Nb8Cu3Ag (I4mm)

Nb8Cu3Ag was modelled from Nb2Cu (P4/nmm) by replacing 25% of the Cu by Ag in an ordered pattern.

The geometry is from PBEsol (420 eV cutoff) under symmetry constraints. Values from the machine-learned potential PET-OMAD-S and r2SCAN follow a separate relaxation.

Computing times, on virtual CPUs of a shared AMD EPYC server
Method | k-points | One run
PBEsol | 7×7×7 | 88 s on 1 CPU
r2SCAN | 7×7×7 | 74 s on 1 CPU
PET-OMAD-S | n/a | under 1 s on 1 CPU
One run is the wall time to compute the 12-atom cell from scratch, at fixed geometry with those k-points, plus any analysis of its bands, orbitals and charges, which differs between methods.

The density of states is a broadened average over interpolated bands, and can be 20% or more from the value at the Fermi level itself.

data_Nb8Cu3Ag
_symmetry_space_group_name_H-M 'I4mm'
_symmetry_Int_Tables_number 107
_cell_length_a 4.616
_cell_length_b 4.616
_cell_length_c 18.149
_cell_angle_alpha 90
_cell_angle_beta 90
_cell_angle_gamma 90
loop_
_atom_site_label
_atom_site_fract_x
_atom_site_fract_y
_atom_site_fract_z
Ag1 0 0 0.9675
Cu1 0 0 0.4649
Cu2 0 0.5 0.037
Nb1 0 0 0.7927
Nb2 0 0 0.2938
Nb3 0 0.5 0.2053
Nb4 0 0 0.118
Nb5 0 0 0.6139
Nb6 0 0.5 0.3824

Formation energy (eV/atom): PBEsol gives 0.078, PET-OMAD-S gives 0.084, r2SCAN gives 0.082
Volume per atom (Å³): PBEsol gives 16.11, PET-OMAD-S gives 16.10, r2SCAN gives 16.51
Bulk modulus (GPa): PBEsol gives 178, PET-OMAD-S gives 154, r2SCAN gives 170
Density of states within 0.4 eV of E_F (states/eV per atom): PBEsol gives 0.79, r2SCAN gives 0.74
Shear modulus (GPa): PBEsol gives 34, PET-OMAD-S gives 37, r2SCAN gives 35
Debye temperature from elasticity (K): PBEsol gives 261, PET-OMAD-S gives 271, r2SCAN gives 264

It has no band gap in PBEsol, and the states at the Fermi level are mainly Nb d.

At 0 K, PBEsol finds no imaginary vibration at the zone centre. In PBEsol it is unstable against its elements.